Computed properties of CaLaAg (I4mm)

CaLaAg was modelled from CaLaZn (I4mm) by replacing Zn by Ag.

PBEsol: plane-wave DFT (VASP), gave the structure
HSE06: hybrid DFT (VASP), at the PBEsol geometry
SevenNet-l3i5: machine-learned potential, relaxed for itself
r2SCAN: meta-GGA DFT (VASP), relaxed for itself

Computing times, on virtual CPUs of a shared Intel Xeon server
Method | k-points | One run
PBEsol (VASP) | 11×11×11 | 80 s on 1 CPU
r2SCAN (VASP) | 11×11×11 | 4 min on 2 CPUs
rMS-RPBEl (VASP) | 11×11×11 | 5.8 min on 2 CPUs
HSE06 (VASP) | 10×10×10 | 15 min on 16 CPUs
RPA@r2SCAN (VASP) | n/a | 1.8 h on 16 CPUs
SevenNet-l3i5 | n/a | under 1 s on 1 CPU
One run is the wall time to compute the 3-atom cell from scratch, at fixed geometry with those k-points, plus any analysis of its bands, orbitals and charges, which differs between methods. HSE06 (VASP) takes its exact exchange from every second k-point along each axis. The RPA's time for a cell covers about twenty starts of its program, on the primitive cell and several k-meshes, which count as one run.

The Fermi velocity is from interpolated bands, which at times puts it 10 to 20% too low. HSE06 tends to make a metal's bands too wide and its moments too large, so a GGA is often nearer to measurement. The density of states is a broadened average over interpolated bands, and can be 20% or more from the value at the Fermi level itself.

{"space_group": "I4mm (No. 107)", "abc_angstrom": [3.656, 3.656, 13.376], "angles": [90, 90, 90], "sites": [["Ca", "2a", 0, 0, 0.0004], ["Ag", "2a", 0, 0, 0.3666], ["La", "2a", 0, 0, 0.7256]]}

Property | PBEsol | HSE06 | SevenNet-l3i5 | r2SCAN
Formation energy (eV/atom) | −0.128 | n/a | −0.208 | n/a
Volume per atom (Å³) | 29.80 | n/a | 31.81 | 31.60
Bulk modulus (GPa) | 33 | n/a | 31 | n/a
Density of states at E_F (states/eV per atom) | 1.27 | 0.93 | n/a | 1.21
Shear modulus (GPa) | 16 | n/a | 14 | n/a
Debye temperature from elasticity (K) | 188 | n/a | 178 | n/a
Highest phonon at Γ (cm⁻¹) | 155 | n/a | 141 | n/a
Mean Fermi velocity (10⁵ m/s) | 2.9 | 3.9 | n/a | 3.0

It has no band gap in PBEsol. It has none in HSE06 either.

At 0 K, PBEsol finds no imaginary vibration at the zone centre. The RPA's numerical error is about 5 meV per atom in a crystal with a clear gap and 15 in one without, or at times three times that, so it doesn't resolve smaller differences. In RPA@r2SCAN (VASP), at the PBEsol geometry and so with some strain energy, this crystal's formation energy from the elements is −0.087 eV/atom.